Relaxed structures: SrNbNO2

In SrNbNO2, every Nb atom was replaced by V or Ta. Each began in the structure of SrNbNO2, and the atoms and the lattice relaxed within its symmetry.

SrNbNO2 (I4cm), relaxed in r2SCAN (our DFT code):
{"group": "I4cm", "cell": {"a": 5.577, "c": 8.627}, "sites": [["N", "4a", 0, 0, 0.0265], ["Nb", "4a", 0, 0, 0.2378], ["O", "8c", 0.2001, 0.2999, 0.7695], ["Sr", "4b", 0, 0.5, 0]]}

SrNbNO2 (I4cm), relaxed in PBEsol+U (VASP):
{"group": "I4cm", "cell": {"a": 5.548, "c": 8.511}, "sites": [["N", "4a", 0, 0, 0.0233], ["Nb", "4a", 0, 0, 0.2402], ["O", "8c", 0.1967, 0.3033, 0.7681], ["Sr", "4b", 0, 0.5, 0.0036]]}

SrVNO2 (P4mm), relaxed in PBEsol (our DFT code):
{"group": "P4mm", "cell": {"a": 3.721, "c": 4.405}, "sites": [["N", "1a", 0, 0, 0.9135], ["O", "2c", 0, 0.5, 0.4449], ["Sr", "1b", 0.5, 0.5, 0.0482], ["V", "1a", 0, 0, 0.5419]]}

SrVNO2 (P4mm), relaxed in PBEsol+U (VASP):
{"group": "P4mm", "cell": {"a": 3.753, "c": 4.368}, "sites": [["N", "1a", 0, 0, 0.9173], ["O", "2c", 0, 0.5, 0.4451], ["Sr", "1b", 0.5, 0.5, 0.0451], ["V", "1a", 0, 0, 0.5407]]}

SrVNO2 (P4mm), relaxed in HSE06 (our DFT code):
{"group": "P4mm", "cell": {"a": 3.712, "c": 4.556}, "sites": [["N", "1a", 0, 0, 0.8978], ["O", "2c", 0, 0.5, 0.443], ["Sr", "1b", 0.5, 0.5, 0.0638], ["V", "1a", 0, 0, 0.5459]]}

SrTaNO2 (I4cm), relaxed in PBEsol+U (VASP):
{"group": "I4cm", "cell": {"a": 5.568, "c": 8.368}, "sites": [["N", "4a", 0, 0, 0.0181], ["O", "8c", 0.1983, 0.3017, 0.7665], ["Sr", "4b", 0, 0.5, 0.0064], ["Ta", "4a", 0, 0, 0.2458]]}

SrVNO2 (P4mm), held on the lattice of SrNbNO2, relaxed in r2SCAN (our DFT code):
{"group": "P4mm", "cell": {"a": 3.943, "c": 4.314}, "sites": [["N", "1a", 0, 0, 0.9109], ["O", "2c", 0, 0.5, 0.4467], ["Sr", "1b", 0.5, 0.5, 0.0523], ["V", "1a", 0, 0, 0.5369]]}

SrVNO2 (P4mm), held on the lattice of SrNbNO2, relaxed in PBEsol (our DFT code):
{"group": "P4mm", "cell": {"a": 3.921, "c": 4.254}, "sites": [["N", "1a", 0, 0, 0.9169], ["O", "2c", 0, 0.5, 0.4467], ["Sr", "1b", 0.5, 0.5, 0.0485], ["V", "1a", 0, 0, 0.5346]]}

SrVNO2 (P4mm), held on the lattice of SrNbNO2, relaxed in PBEsol+U (VASP):
{"group": "P4mm", "cell": {"a": 3.923, "c": 4.256}, "sites": [["N", "1a", 0, 0, 0.9194], ["O", "2c", 0, 0.5, 0.4464], ["Sr", "1b", 0.5, 0.5, 0.0465], ["V", "1a", 0, 0, 0.5347]]}

SrVNO2 (P4mm), held on the lattice of SrNbNO2, relaxed in HSE06 (our DFT code):
{"group": "P4mm", "cell": {"a": 3.932, "c": 4.321}, "sites": [["N", "1a", 0, 0, 0.9042], ["O", "2c", 0, 0.5, 0.4449], ["Sr", "1b", 0.5, 0.5, 0.0619], ["V", "1a", 0, 0, 0.5374]]}
